Relaxed structures: Fe2Co3Ni3

The amount of Pd in Fe2Co3Ni3 was varied, by putting it in place of one Ni atom (next to 4 Co, 4 Fe and 4 Ni) in cells of 32 and 16 atoms. In each cell the atoms and the lattice relaxed.

Fe2Co3Ni3 (P-4m2), spin-polarized, relaxed in PBE (VASP):
{"group": "P-4m2", "cell": {"a": 3.559, "c": 6.99}, "sites": [["Co", "1c", 0.5, 0.5, 0.5], ["Co", "2g", 0, 0.5, 0.2517], ["Fe", "1a", 0, 0, 0], ["Fe", "1d", 0, 0, 0.5], ["Ni", "1b", 0.5, 0.5, 0], ["Ni", "2g", 0, 0.5, 0.7515]]}

Pd substituting for Ni (next to 4 Co, 4 Fe and 4 Ni) in Fe2Co3Ni3 (P-4m2), 8.33% Pd, spin-polarized, relaxed in PBE (VASP):
{"group": "I-4m2", "cell": {"a": 7.158, "c": 14.024}, "sites": [["Co", "2c", 0, 0.5, 0.25], ["Co", "2d", 0, 0.5, 0.75], ["Co", "4e", 0, 0, 0.2493], ["Co", "8i", 0, 0.2492, 0.3737], ["Co", "8i", 0, 0.2543, 0.8714], ["Fe", "8g", 0.2452, 0.2452, 0.5], ["Fe", "8h", 0.2495, 0.2505, 0.25], ["Ni", "2b", 0, 0, 0.5], ["Ni", "4f", 0, 0.5, 0.5004], ["Ni", "8i", 0, 0.249, 0.6247], ["Ni", "8i", 0, 0.2552, 0.1262], ["Pd", "2a", 0, 0, 0]]}

Pd substituting for Ni (next to 4 Co, 4 Fe and 4 Ni) in Fe2Co3Ni3 (P-4m2), 16.7% Pd, spin-polarized, relaxed in PBE (VASP):
{"group": "I-42m", "cell": {"a": 5.11, "c": 13.99}, "sites": [["Co", "4e", 0, 0, 0.2474], ["Co", "8i", 0.2456, 0.2456, 0.371], ["Fe", "4c", 0, 0.5, 0], ["Fe", "4d", 0, 0.5, 0.25], ["Ni", "2b", 0, 0, 0.5], ["Ni", "8i", 0.2446, 0.2446, 0.6267], ["Pd", "2a", 0, 0, 0]]}
